Relaxed structures: GaAlAs2

In GaAlAs2, one Ga atom in 6 (site 1 of 3) was replaced by Si, Sn or Hg. All runs used one cell of 24 atoms, in which the atoms and the lattice relaxed.

GaAlAs2 (P1), relaxed in LDA:
24
Lattice="-0.0005 -3.9616 6.5218 -0.0003 -3.9616 -6.5218 10.2793 1.9818 -0.0002" pbc="T T T"
As 4.573 -3.96 -4.079
As 7.993 -1.98 -4.08
Al 2.279 -3.961 -3.258
Ga 9.127 -3.961 -3.254
Ga 5.716 -1.979 -3.255
As 5.717 -5.942 -0.821
As 2.286 -3.963 -0.819
As 9.133 -3.961 -0.817
As 5.717 -1.98 -0.821
As 9.133 0 -0.817
Al 1.141 -5.943 0.002
Ga 7.994 -5.942 0.002
Al 4.577 -3.961 -0.001
Al 1.142 -1.982 0.002
Ga 7.994 -1.981 0.002
Al 4.577 0 -0.001
As 1.133 -5.941 2.443
As 4.573 -3.96 2.443
As 1.134 -1.98 2.443
As 7.993 -1.98 2.442
Al 2.279 -3.961 3.264
Ga 9.127 -3.961 3.268
Ga 5.716 -1.979 3.267
As 2.286 -3.963 5.703

Si substituting for Ga (site 1 of 3) in GaAlAs2 (P1), 1 in 6, relaxed in LDA:
24
Lattice="-0.001 -4.0041 6.4806 -0.0119 -4.0219 -6.4915 10.2064 2.0233 0.0113" pbc="T T T"
As 4.585 -4.008 -4.057
As 7.904 -1.992 -4.009
Si 5.646 -2.011 -3.273
Al 2.267 -4.007 -3.239
Ga 9.044 -4.025 -3.224
As 5.658 -1.997 -0.873
As 5.644 -6.01 -0.815
As 2.238 -4.008 -0.804
As 9.039 -4.016 -0.792
As 9.047 0.033 -0.78
Al 1.122 -6.02 -0.004
Ga 7.905 -6.005 0.019
Al 4.532 -4.01 -0.027
Al 1.133 -1.999 0.009
Ga 7.953 -1.993 -0.025
Al 4.538 0.012 -0.026
As 1.124 -6.022 2.43
As 4.587 -4.009 2.436
As 1.157 -1.991 2.442
As 7.953 -1.984 2.413
Al 2.257 -4.02 3.238
Ga 9.037 -3.971 3.27
Ga 5.696 -1.998 3.256
As 2.246 -4.002 5.673

Sn substituting for Ga (site 1 of 3) in GaAlAs2 (P1), 1 in 6, relaxed in LDA:
24
Lattice="-0.0052 -4.0156 6.5463 -0.0112 -4.0291 -6.5546 10.3608 2.0326 0.0068" pbc="T T T"
As 4.511 -4.199 -4.136
As 8.217 -1.973 -4.147
Al 2.234 -4.046 -3.269
Ga 9.199 -4.022 -3.266
Sn 5.726 -2.007 -3.348
As 5.737 -6.028 -0.765
As 2.267 -4.021 -0.826
As 9.191 -3.997 -0.82
As 9.2 0.009 -0.811
As 5.775 -2.001 -0.723
Al 1.135 -6.034 -0.01
Ga 8.072 -6.013 -0.036
Al 4.571 -3.999 -0.027
Al 1.143 -2.008 0.002
Ga 8.09 -1.997 0.029
Al 4.576 -0.008 -0.018
As 1.174 -6.021 2.441
As 4.524 -3.831 2.41
As 1.124 -2.009 2.448
As 8.073 -1.992 2.481
Al 2.255 -3.996 3.279
Ga 9.245 -3.971 3.294
Ga 5.805 -2.006 3.344
As 2.271 -4.016 5.723

Hg substituting for Ga (site 1 of 3) in GaAlAs2 (P1), 1 in 6, relaxed in LDA:
24
Lattice="-0.005 -3.9497 6.587 0.0017 -3.9472 -6.5854 10.377 1.9786 -0.0058" pbc="T T T"
As 8.155 -1.96 -4.196
As 4.525 -4.035 -4.147
Al 2.262 -3.969 -3.29
Ga 9.213 -3.925 -3.294
Hg 5.784 -1.971 -3.262
As 9.234 -0.016 -0.854
As 5.785 -5.924 -0.808
As 2.311 -3.95 -0.845
As 9.229 -3.924 -0.848
As 5.803 -1.972 -0.717
Al 1.15 -5.92 -0.006
Ga 8.105 -5.92 -0.036
Al 4.604 -3.933 0.004
Al 1.15 -1.978 -0.006
Ga 8.079 -1.969 0.045
Al 4.604 -0.014 0.011
As 4.53 -3.857 2.432
As 1.104 -1.986 2.449
As 1.162 -5.91 2.45
As 8.073 -1.973 2.494
Ga 9.251 -3.957 3.284
Al 2.279 -3.929 3.307
Ga 5.781 -1.975 3.33
As 2.305 -3.95 5.751
